Ta8Co2SiGe (P422)

Ta8Co2SiGe was modelled from Ta4CoSi (I422) by replacing 50% of the Si by Ge in an ordered pattern.

The geometry is from r2SCAN (500 eV cutoff) under symmetry constraints. Values from the hybrid HSE06, PBEsol and the machine-learned potential PET-OMat-S follow a separate relaxation.

Computing times, on virtual CPUs of a shared AMD EPYC server
Method | k-points | One run
r2SCAN | 6×5×5 | 1.7 min on 1 CPU
PBEsol | 6×5×5 | 69 s on 1 CPU
r2SCAN (second run) | 6×5×5 | 78 s on 1 CPU
HSE06 | 6×5×5 | 2.6 min on 6 CPUs
PET-OMat-S | n/a | under 1 s on 1 CPU
One run is the wall time to compute the 12-atom cell from scratch, at fixed geometry with those k-points, plus any analysis of its bands, orbitals and charges, which differs between methods.

The properties listed below are for a state with no moment on Co. HSE06 tends to make a metal's bands too wide and its moments too large, so a GGA is often nearer to measurement. The density of states is a broadened average over interpolated bands, and can be 20% or more from the value at the Fermi level itself.

data_Ta8Co2SiGe
_symmetry_space_group_name_H-M 'P422'
_symmetry_Int_Tables_number 89
_cell_length_a 6.174
_cell_length_b 6.174
_cell_length_c 4.993
_cell_angle_alpha 90
_cell_angle_beta 90
_cell_angle_gamma 90
loop_
_atom_site_label
_atom_site_fract_x
_atom_site_fract_y
_atom_site_fract_z
Ge1 0 0 0.5
Si1 0.5 0.5 0
Co1 0 0 0
Co2 0.5 0.5 0.5
Ta1 0.3429 0.1624 0.2468

Property | r2SCAN | HSE06 | PBEsol | PET-OMat-S
Formation energy (eV/atom) | −0.369 | −0.326 | −0.405 | −0.339
Volume per atom (Å³) | 15.86 | 15.82 | 15.63 | 16.09
Bulk modulus (GPa) | n/a | 234 | 231 | 203
Density of states within 0.4 eV of E_F (states/eV per atom) | 0.79 | 0.63 | 0.83 | n/a
Shear modulus (GPa) | n/a | 105 | 104 | 85
Debye temperature from elasticity (K) | n/a | 356 | 353 | 321

It has no band gap in r2SCAN. It has none in HSE06 either.

At 0 K, r2SCAN finds no imaginary vibration at the zone centre.